Relaxed structures: W2Ti2SeSTe6

Biaxial strain was applied to W2Ti2SeSTe6 in the (001) plane. Positive strain is tensile. Indices refer to the conventional cell of the ordered crystal (Pm). The atoms and the rest of the lattice relaxed, so that the only stress is the imposed one.

W2Ti2SeSTe6 (Pm), relaxed in optB88-vdW (CP2K):
{"group": "Pm", "cell": {"a": 6.228, "b": 3.601, "c": 14.124, "beta": 92.16}, "sites": [["S", "1b", 0.8633, 0.5, 0.3591], ["Se", "1a", 0.637, 0, 0.6338], ["Te", "1a", 0.3466, 0, 0.1339], ["Te", "1a", 0.3693, 0, 0.3871], ["Te", "1a", 0.6546, 0, 0.8777], ["Te", "1b", 0.131, 0.5, 0.6126], ["Te", "1b", 0.1546, 0.5, 0.8718], ["Te", "1b", 0.8435, 0.5, 0.1229], ["Ti", "1a", 0.3161, 0, 0.7414], ["Ti", "1b", 0.8052, 0.5, 0.7413], ["W", "1a", 0.7051, 0, 0.2586], ["W", "1b", 0.1738, 0.5, 0.2598]]}

W2Ti2SeSTe6 (Pm), -0.75% biaxial strain in the (001) plane, relaxed in rev-vdW-DF2 (VASP):
{"group": "Pm", "cell": {"a": 6.065, "b": 3.492, "c": 13.939, "beta": 91.84}, "sites": [["S", "1b", 0.8592, 0.5, 0.3621], ["Se", "1a", 0.6403, 0, 0.6306], ["Te", "1a", 0.3447, 0, 0.1301], ["Te", "1a", 0.3651, 0, 0.389], ["Te", "1a", 0.6556, 0, 0.881], ["Te", "1b", 0.1346, 0.5, 0.6093], ["Te", "1b", 0.1563, 0.5, 0.8761], ["Te", "1b", 0.8418, 0.5, 0.121], ["Ti", "1a", 0.3202, 0, 0.7427], ["Ti", "1b", 0.8101, 0.5, 0.7405], ["W", "1a", 0.6991, 0, 0.2583], ["W", "1b", 0.1729, 0.5, 0.2592]]}

W2Ti2SeSTe6 (Pm), -0.75% biaxial strain in the (001) plane, relaxed in optB88-vdW (CP2K):
{"group": "Pm", "cell": {"a": 6.181, "b": 3.574, "c": 14.189, "beta": 92.23}, "sites": [["S", "1b", 0.8639, 0.5, 0.3591], ["Se", "1a", 0.6361, 0, 0.6338], ["Te", "1a", 0.3463, 0, 0.1336], ["Te", "1a", 0.3702, 0, 0.3871], ["Te", "1a", 0.6545, 0, 0.8778], ["Te", "1b", 0.13, 0.5, 0.6124], ["Te", "1b", 0.1546, 0.5, 0.8721], ["Te", "1b", 0.8433, 0.5, 0.1229], ["Ti", "1a", 0.3159, 0, 0.7419], ["Ti", "1b", 0.8056, 0.5, 0.7411], ["W", "1a", 0.7048, 0, 0.2585], ["W", "1b", 0.1747, 0.5, 0.2597]]}

W2Ti2SeSTe6 (Pm), +0.75% biaxial strain in the (001) plane, relaxed in rev-vdW-DF2 (VASP):
{"group": "Pm", "cell": {"a": 6.157, "b": 3.545, "c": 13.799, "beta": 91.81}, "sites": [["S", "1b", 0.8581, 0.5, 0.3618], ["Se", "1a", 0.6418, 0, 0.6308], ["Te", "1a", 0.3444, 0, 0.1305], ["Te", "1a", 0.3637, 0, 0.3886], ["Te", "1a", 0.6561, 0, 0.8809], ["Te", "1b", 0.1364, 0.5, 0.6102], ["Te", "1b", 0.1562, 0.5, 0.8755], ["Te", "1b", 0.8414, 0.5, 0.1207], ["Ti", "1a", 0.3213, 0, 0.7429], ["Ti", "1b", 0.8103, 0.5, 0.7405], ["W", "1a", 0.6994, 0, 0.2582], ["W", "1b", 0.171, 0.5, 0.2592]]}

W2Ti2SeSTe6 (Pm), +0.75% biaxial strain in the (001) plane, relaxed in optB88-vdW (CP2K):
{"group": "Pm", "cell": {"a": 6.274, "b": 3.628, "c": 14.066, "beta": 92.19}, "sites": [["S", "1b", 0.8634, 0.5, 0.3588], ["Se", "1a", 0.6371, 0, 0.6341], ["Te", "1a", 0.3466, 0, 0.134], ["Te", "1a", 0.3693, 0, 0.3868], ["Te", "1a", 0.6548, 0, 0.8778], ["Te", "1b", 0.1312, 0.5, 0.6129], ["Te", "1b", 0.1547, 0.5, 0.8717], ["Te", "1b", 0.8434, 0.5, 0.1227], ["Ti", "1a", 0.3158, 0, 0.7414], ["Ti", "1b", 0.8046, 0.5, 0.7416], ["W", "1a", 0.7057, 0, 0.2585], ["W", "1b", 0.1733, 0.5, 0.2597]]}

W2Ti2SeSTe6 (Pm), +1.5% biaxial strain in the (001) plane, relaxed in rev-vdW-DF2 (VASP):
{"group": "Pm", "cell": {"a": 6.203, "b": 3.571, "c": 13.727, "beta": 91.8}, "sites": [["S", "1b", 0.858, 0.5, 0.3616], ["Se", "1a", 0.642, 0, 0.6309], ["Te", "1a", 0.3445, 0, 0.1307], ["Te", "1a", 0.3634, 0, 0.3885], ["Te", "1a", 0.6562, 0, 0.8809], ["Te", "1b", 0.1369, 0.5, 0.6105], ["Te", "1b", 0.156, 0.5, 0.8753], ["Te", "1b", 0.8414, 0.5, 0.1205], ["Ti", "1a", 0.3212, 0, 0.7429], ["Ti", "1b", 0.8097, 0.5, 0.7406], ["W", "1a", 0.6999, 0, 0.2582], ["W", "1b", 0.1705, 0.5, 0.2593]]}

W2Ti2SeSTe6 (Pm), +1.5% biaxial strain in the (001) plane, relaxed in optB88-vdW (CP2K):
{"group": "Pm", "cell": {"a": 6.321, "b": 3.655, "c": 14.003, "beta": 92.08}, "sites": [["S", "1b", 0.8613, 0.5, 0.3587], ["Se", "1a", 0.6393, 0, 0.6339], ["Te", "1a", 0.3456, 0, 0.1343], ["Te", "1a", 0.3669, 0, 0.3867], ["Te", "1a", 0.6559, 0, 0.8778], ["Te", "1b", 0.1338, 0.5, 0.6131], ["Te", "1b", 0.1554, 0.5, 0.8716], ["Te", "1b", 0.8424, 0.5, 0.1227], ["Ti", "1a", 0.3179, 0, 0.7415], ["Ti", "1b", 0.8059, 0.5, 0.7413], ["W", "1a", 0.7045, 0, 0.2586], ["W", "1b", 0.1712, 0.5, 0.2599]]}

W2Ti2SeSTe6 (Pm), +1.5% biaxial strain in the (001) plane, other dimensions held, relaxed in rev-vdW-DF2 (VASP):
{"group": "Pm", "cell": {"a": 6.203, "b": 3.571, "c": 13.868, "beta": 91.85}, "sites": [["S", "1b", 0.8587, 0.5, 0.3605], ["Se", "1a", 0.6412, 0, 0.6321], ["Te", "1a", 0.3448, 0, 0.1319], ["Te", "1a", 0.3642, 0, 0.3874], ["Te", "1a", 0.656, 0, 0.8799], ["Te", "1b", 0.1362, 0.5, 0.6115], ["Te", "1b", 0.1557, 0.5, 0.8743], ["Te", "1b", 0.8417, 0.5, 0.1217], ["Ti", "1a", 0.3208, 0, 0.7429], ["Ti", "1b", 0.8094, 0.5, 0.7406], ["W", "1a", 0.7003, 0, 0.2581], ["W", "1b", 0.1711, 0.5, 0.2592]]}

W2Ti2SeSTe6 (Pm), +1.5% biaxial strain in the (001) plane, other dimensions held, relaxed in optB88-vdW (CP2K):
{"group": "Pm", "cell": {"a": 6.321, "b": 3.655, "c": 14.12, "beta": 92.18}, "sites": [["S", "1b", 0.862, 0.5, 0.3579], ["Se", "1a", 0.6385, 0, 0.6348], ["Te", "1a", 0.3454, 0, 0.1353], ["Te", "1a", 0.3678, 0, 0.3858], ["Te", "1a", 0.656, 0, 0.8769], ["Te", "1b", 0.1328, 0.5, 0.6139], ["Te", "1b", 0.1556, 0.5, 0.8706], ["Te", "1b", 0.8423, 0.5, 0.1237], ["Ti", "1a", 0.3175, 0, 0.7412], ["Ti", "1b", 0.8055, 0.5, 0.7414], ["W", "1a", 0.7048, 0, 0.2585], ["W", "1b", 0.1716, 0.5, 0.2599]]}
